Computed properties of MnCo2Pd (P3m1)

This crystal was built from FeCo2Pd (P3m1; itself made from Co by substitution) by replacing Fe by Mn.

Structure relaxed by PBEsol in the program VASP. Also run on that structure: the hybrid HSE06 (our DFT code).

Computing times, on virtual CPUs of a shared AMD EPYC server
Method | k-points | One run
PBEsol (VASP) | 17×17×5 | not given
rMS-RPBEl (VASP) | 17×17×5 | not given
r2SCAN (our DFT code) | 17×17×5 | 1.7 min on 2 CPUs
HSE06 (our DFT code) | 14×14×4 | 64 s on 8 CPUs
HSEsol (our DFT code) | 14×14×4 | 64 s on 8 CPUs
PBEsol+DMFT (w2dynamics) | 24×24×8 | not given
One run is the wall time to compute the 4-atom cell from scratch, at fixed geometry with those k-points, plus any analysis of its bands, orbitals and charges, which differs between methods. DMFT's k-points and times are for primitive cells, which can have fewer atoms, and one run covers its bands and all the iterations of its loop.

In a related crystal, the magnetocrystalline anisotropy (positive for an easy axis) still moved with levels on about a quarter more k-points along each axis than its usual fine mesh. The formation energy's elemental references include antiferromagnetic fcc Mn. The anisotropy is the energy with the spins across an axis, as a mean over such directions, less that with them along it. Here that axis is the crystal's main axis of symmetry. It is the spin-orbit part alone, with no dipolar or shape energy, for a perfectly ordered crystal at 0 K, from the magnetic force theorem on a finer k-mesh than the one listed (in the first method, 28×28×8). In tests on 17 metals, PBEsol gave the measured sign for 16, but came within a factor of two for only 10. HSE06 tends to make a metal's bands too wide and its moments too large, so a GGA is often nearer to measurement. Bulk MnCo2Pd was computed with parallel spins. At its relaxed geometry under PBEsol, the lower of two antiparallel starts ends within 15 meV per magnetic atom, so the true order is left open.

Formation energy (eV/atom): PBEsol gives 0.173
Spin moment per atom (μB): PBEsol gives 1.78, HSE06 gives 2.11
Volume per atom (Å³): PBEsol gives 12.31
Magnetocrystalline anisotropy (positive for an easy axis), in meV/atom: PBEsol gives −0.195

It has no band gap in PBEsol, and the states at the Fermi level are mainly Co d and Mn d. It has none in HSE06 or HSEsol either. r2SCAN in our DFT code disagrees on the magnetocrystalline anisotropy (positive for an easy axis), giving −0.056 meV/atom. RPA@PBEsol in the program VASP has no result, as its orbitals don't keep the cell's spin state. Dynamical mean-field theory (PBEsol+DMFT in w2dynamics; U = 7.3 eV and J = 0.88 eV on Co d; U = 6 eV and J = 0.76 eV on Mn d; U = 5.1 eV and J = 0.7 eV on Pd d) describes the paramagnet at 600 K. Such results depend on U and J. The paramagnet is a metal whose carriers scatter off the localised d electrons of Mn, so no mass enhancement is given. It has unscreened d moments of up to 3.5 μB.

At 0 K, PBEsol in our DFT code finds no imaginary vibration at the zone centre. In PBEsol it is unstable against its elements.

The crystal is trigonal (P3m1). Its primitive cell in POSCAR format:
MnCo2Pd
1.0
2.6416 0 0
-1.3208 2.2877 0
0 0 8.15
Mn Co Pd
1 2 1
Direct
0 0 0.4868
0 0 0.017
0.3333 0.6667 0.2438
0.6667 0.3333 0.7524